Orthorhombic Ti6Ir5 from first principles

The starting structure is a calculated one from the Alexandria database (agm005537401).

Our DFT code relaxed the cell in r2SCAN, with our DFT code's soft PAW datasets, plane waves to 500 eV, Gaussian smearing of 0.1 eV. That geometry also served for the hybrid HSE06 (our DFT code). A copy was also relaxed with PBEsol (our DFT code) and the machine-learned potential PET-OMat-S.

Computing times, on virtual CPUs of a shared AMD EPYC server
Method | k-points | One run
r2SCAN (our DFT code) | 8×8×5 | 68 s on 1 CPU
r2SCAN (VASP) | 8×8×5 | not given
PBEsol (our DFT code) | 8×8×5 | 41 s on 1 CPU
OFR2 (VASP) | 8×8×5 | not given
HSE06 (our DFT code) | 8×8×5 | 52 s on 12 CPUs
PET-OMat-S | n/a | under 1 s on 1 CPU
One run is the wall time to compute the 11-atom cell from scratch, at fixed geometry with those k-points, plus any analysis of its bands, orbitals and charges, which differs between methods.

HSE06 tends to make a metal's bands too wide and its moments too large, so a GGA is often nearer to measurement. The density of states is a broadened average over interpolated bands, and can be 20% or more from the value at the Fermi level itself.

The crystal is orthorhombic (Cmmm). Its primitive cell in fractional coordinates:
a, b, c = 6.732, 6.732, 6.346 Å; α, β, γ = 90°, 90°, 143.07°
Ti 0 0 0.2675
Ti 0 0 0.7325
Ti 0.6602 0.3398 0.2583
Ti 0.3398 0.6602 0.7417
Ti 0.3398 0.6602 0.2583
Ti 0.6602 0.3398 0.7417
Ir 0.5 0.5 0
Ir 0.8303 0.1697 0
Ir 0.1697 0.8303 0
Ir 0.8333 0.1667 0.5
Ir 0.1667 0.8333 0.5

Property | r2SCAN | HSE06 | PBEsol | PET-OMat-S
Formation energy (eV/atom) | −0.844 | n/a | −0.741 | −0.755
Volume per atom (Å³) | 15.71 | n/a | 15.42 | 15.97
Bulk modulus (GPa) | n/a | n/a | 215 | 193
Density of states within 0.4 eV of E_F (states/eV per atom) | 0.81 | 0.59 | 0.86 | n/a
Shear modulus (GPa) | n/a | n/a | 64 | 52
Debye temperature from elasticity (K) | n/a | n/a | 309 | 280
Highest phonon at Γ (cm⁻¹) | n/a | n/a | 322 | 316

It has no band gap in r2SCAN, and the states at the Fermi level are mainly Ti d and Ir d. It has none in HSE06 either.

At 0 K, PBEsol finds no imaginary vibration at the zone centre.